Relaxed structures: YCu6O8Cl

In YCu6O8Cl, one Cu atom in 12 was replaced by Ni or Zn. All runs used one cell of 32 atoms, in which the atoms and the lattice relaxed.

YCu6O8Cl (Fm-3m), relaxed in r2SCAN+rVV10:
{"group": "Fm-3m", "cell": {"a": 9.142}, "sites": [["Cl", "4b", 0, 0, 0.5], ["Cu", "24d", 0, 0.25, 0.25], ["O", "32f", 0.1451, 0.1451, 0.1451], ["Y", "4a", 0, 0, 0]]}

Ni substituting for Cu in YCu6O8Cl (Fm-3m), 1 in 12, relaxed in r2SCAN:
{"group": "Pmm2", "cell": {"a": 6.463, "b": 9.141, "c": 6.492}, "sites": [["Cl", "1b", 0, 0.5, 0.0008], ["Cl", "1c", 0.5, 0, 0.501], ["Cu", "1a", 0, 0, 0.5008], ["Cu", "1b", 0, 0.5, 0.5008], ["Cu", "1d", 0.5, 0.5, 0.0008], ["Cu", "4i", 0.252, 0.2481, 0.2511], ["Cu", "4i", 0.2521, 0.248, 0.7504], ["Ni", "1c", 0.5, 0, 0.0007], ["O", "2g", 0, 0.1445, 0.2909], ["O", "2g", 0, 0.1445, 0.7107], ["O", "2h", 0.5, 0.3545, 0.7907], ["O", "2h", 0.5, 0.3545, 0.2109], ["O", "4i", 0.2102, 0.354, 0.5008], ["O", "4i", 0.2938, 0.1414, 0.0008], ["Y", "1a", 0, 0, 0.0008], ["Y", "1d", 0.5, 0.5, 0.5008]]}

Ni substituting for Cu in YCu6O8Cl (Fm-3m), 1 in 12, relaxed in PBEsol:
{"group": "Pmm2", "cell": {"a": 6.44, "b": 9.121, "c": 6.475}, "sites": [["Cl", "1b", 0, 0.5, 0.9997], ["Cl", "1c", 0.5, 0, 0.5009], ["Cu", "1a", 0, 0, 0.5008], ["Cu", "1b", 0, 0.5, 0.501], ["Cu", "1d", 0.5, 0.5, 0.0008], ["Cu", "4i", 0.2522, 0.2481, 0.7507], ["Cu", "4i", 0.2522, 0.248, 0.251], ["Ni", "1c", 0.5, 0, 0.0008], ["O", "2g", 0, 0.1442, 0.2902], ["O", "2g", 0, 0.1442, 0.7115], ["O", "2h", 0.5, 0.3552, 0.2113], ["O", "2h", 0.5, 0.3552, 0.7904], ["O", "4i", 0.2106, 0.3542, 0.5008], ["O", "4i", 0.294, 0.1407, 0.0008], ["Y", "1a", 0, 0, 0.0008], ["Y", "1d", 0.5, 0.5, 0.5008]]}

Ni substituting for Cu in YCu6O8Cl (Fm-3m), 1 in 12, relaxed in r2SCAN+rVV10:
{"group": "Pmm2", "cell": {"a": 6.444, "b": 9.112, "c": 6.472}, "sites": [["Cl", "1b", 0, 0.5, 0.0004], ["Cl", "1c", 0.5, 0, 0.5007], ["Cu", "1a", 0, 0, 0.5008], ["Cu", "1b", 0, 0.5, 0.5008], ["Cu", "1d", 0.5, 0.5, 0.0008], ["Cu", "4i", 0.252, 0.2481, 0.7505], ["Cu", "4i", 0.252, 0.248, 0.2511], ["Ni", "1c", 0.5, 0, 0.0008], ["O", "2g", 0, 0.1446, 0.2911], ["O", "2g", 0, 0.1446, 0.7105], ["O", "2h", 0.5, 0.3545, 0.2107], ["O", "2h", 0.5, 0.3545, 0.7909], ["O", "4i", 0.21, 0.3539, 0.5008], ["O", "4i", 0.2939, 0.1415, 0.0008], ["Y", "1a", 0, 0, 0.0008], ["Y", "1d", 0.5, 0.5, 0.5008]]}

Zn substituting for Cu in YCu6O8Cl (Fm-3m), 1 in 12, relaxed in r2SCAN:
32
Lattice="0 -4.6217 -4.6216 0 -4.5788 4.5786 -9.1881 0 0" pbc="T T T"
Cl -4.608 -4.619 -4.61
Y -0.013 -4.618 -4.61
O -7.862 -5.957 -3.271
O -1.353 -5.957 -3.271
O -7.819 -3.325 -3.31
O -1.396 -3.325 -3.31
Cu -4.608 -6.913 -2.314
Cu -0.013 -6.907 -2.321
Cu -6.872 -4.625 -2.328
Cu -2.343 -4.625 -2.328
Cu -4.608 -2.308 -2.297
Zn -0.013 -2.49 -2.116
O -7.866 -7.86 -1.368
O -1.349 -7.86 -1.368
O -5.926 -5.942 -1.343
O -3.289 -5.942 -1.343
O -5.946 -3.271 -1.335
O -3.269 -3.271 -1.335
O -7.819 -1.296 -1.281
O -1.396 -1.296 -1.281
Cl -0.013 -4.289 -0.316
Cu -6.88 -6.92 -0.027
Cu -2.335 -6.92 -0.027
Y -4.608 -4.598 -0.008
Cu -6.872 -2.278 0.019
Cu -2.343 -2.278 0.019
O -5.954 -5.923 1.317
O -3.261 -5.923 1.317
O -5.926 -3.263 1.336
O -3.289 -3.263 1.336
Cu -6.88 -4.579 2.314
Cu -2.335 -4.579 2.314

Zn substituting for Cu in YCu6O8Cl (Fm-3m), 1 in 12, relaxed in r2SCAN+rVV10:
32
Lattice="0 -4.6068 -4.6069 0 -4.5643 4.5644 -9.1595 0 0" pbc="T T T"
Cl -4.593 -4.605 -4.594
Y -0.013 -4.602 -4.596
O -7.836 -5.938 -3.26
O -1.35 -5.938 -3.26
O -7.795 -3.313 -3.298
O -1.391 -3.313 -3.298
Cu -4.593 -6.891 -2.307
Cu -0.013 -6.884 -2.314
Cu -6.85 -4.61 -2.321
Cu -2.336 -4.61 -2.321
Cu -4.593 -2.3 -2.291
Zn -0.013 -2.48 -2.111
O -7.84 -7.833 -1.365
O -1.346 -7.833 -1.365
O -5.908 -5.923 -1.34
O -3.278 -5.923 -1.34
O -5.929 -3.26 -1.331
O -3.257 -3.26 -1.331
O -7.795 -1.294 -1.278
O -1.391 -1.294 -1.278
Cl -0.013 -4.291 -0.299
Cu -6.86 -6.896 -0.027
Cu -2.327 -6.896 -0.027
Y -4.593 -4.584 -0.008
Cu -6.85 -2.27 0.019
Cu -2.336 -2.27 0.019
O -5.937 -5.904 1.313
O -3.25 -5.904 1.313
O -5.908 -3.251 1.332
O -3.278 -3.251 1.332
Cu -6.86 -4.564 2.305
Cu -2.327 -4.564 2.305
